Computed properties of Cd5In3 (P3m1)

The starting structure is that of Cd (P6_3/mmc), with 3/8 of the Cd replaced by In in one ordered arrangement.

We optimised the atoms and lattice with plane-wave PBEsol in Quantum ESPRESSO, keeping the symmetry. For comparison we relaxed it with the machine-learned potential PET-OMAD-S.

Computing times, on virtual CPUs of a shared server
Method | k-points | One run
PBEsol (Quantum ESPRESSO) | 15×15×2 | 7.2 min on 8 CPUs
PET-OMAD-S | n/a | under 1 s on 1 CPU
One run is the wall time to compute the 8-atom cell from scratch, at fixed geometry with those k-points, plus any analysis of its bands, orbitals and charges, which differs between methods.

The density of states is a broadened average over interpolated bands, and can be 20% or more from the value at the Fermi level itself. The k-mesh alone can make changes of about 3% in the density of states, so its trend here is hardly resolved.

The crystal is trigonal, P3m1 (No. 156), with a = 3.151 Å, c = 21.107 Å. Its sites are Cd 1c (2/3, 1/3, 0.1906), 1c (2/3, 1/3, 0.4499), 1b (1/3, 2/3, 0.5669), 1c (2/3, 1/3, 0.6831), 1b (1/3, 2/3, 0.7998); In 1b (1/3, 2/3, 0.0627), 1b (1/3, 2/3, 0.3212), 1c (2/3, 1/3, 0.9258).

At 0 K, PET-OMAD-S finds a vibration that is very soft or unstable. In PBEsol it is unstable against its elements.

Formation energy (eV/atom): PBEsol gives 0.041, PET-OMAD-S gives 0.030
Density of states within 0.4 eV of E_F (states/eV per atom): PBEsol gives 0.39